Computed properties of CuLi2IrH6 (P-3m1)

This crystal was modelled from NaLi2IrH6 (P-3m1) by replacing Na by Cu.

We optimised the atoms and lattice with plane-wave HSE06 in VASP, keeping the symmetry. We then ran RPA@r2SCAN (VASP) on the result. For comparison we relaxed it with r2SCAN (VASP).

Computing times, on virtual CPUs of a shared Intel Xeon server
Method | k-points | One run
HSE06 (VASP) | 6×6×4 | not given
r2SCAN (VASP) | 6×6×4 | not given
rSCAN (Quantum ESPRESSO) | 6×6×4 | 2.6 min on 2 CPUs
DSH (VASP) | 3×3×2 | not given
RPA@r2SCAN (VASP) | n/a | not given
One run is the wall time to compute the 10-atom cell from scratch, at fixed geometry with those k-points, plus any analysis of its bands, orbitals and charges, which differs between methods. One run of DSH (VASP) leaves out the run for its permittivity. Semilocal runs correct the energies, forces and stresses of HSE06 (VASP) for a coarse k-mesh, and a single run's time leaves them out. The RPA's time for a cell covers about twenty starts of its program, on the primitive cell and several k-meshes, which count as one run.

A machine-learned potential finds that this structure, once disturbed, distorts and gains at least 5 meV per atom. Spin-orbit coupling is left out of the properties listed below, though the crystal holds Ir. The RPA's numerical error is about 5 meV per atom in a crystal with a clear gap and 15 in one without, or at times three times that, so it doesn't resolve smaller differences.

The crystal is trigonal (P-3m1). Its primitive cell in extended XYZ format, in Å:
10
Lattice="4.7417 0 0 -2.3708 4.1064 0 0 0 5.0162" pbc="T T T"
H -1.217 3.44 3.52
H 3.588 0.666 1.497
H 0 1.332 3.52
H 2.371 2.774 1.497
H 1.217 3.44 3.52
H 1.154 0.666 1.497
Li 0 2.738 1.998
Li 2.371 1.369 3.018
Cu 0 0 0
Ir 0 0 2.508

Li has 3 H at 2.07 Å.

At 0 K, PBEsol in the program Quantum ESPRESSO finds it unstable, with imaginary vibration at the zone centre (down to 137i cm⁻¹).

Property | HSE06 | r2SCAN | RPA@r2SCAN
Band gap (eV) | 2.46 | 1.24 | n/a
Formation energy (eV/atom) | −0.372 | −0.327 | −0.242
Volume per atom (Å³) | 9.77 | 9.62 | n/a
Harmonic-mean electron mass (m_e) | n/a | 0.525 | n/a
Harmonic-mean hole mass (m_e) | n/a | 0.81 | n/a

In HSE06 the gap is indirect; the valence edge is mainly Cu d and H s; the conduction edge is mainly Ir d. The hybrid DSH in the program VASP disagrees on the band gap, giving 3.81 eV.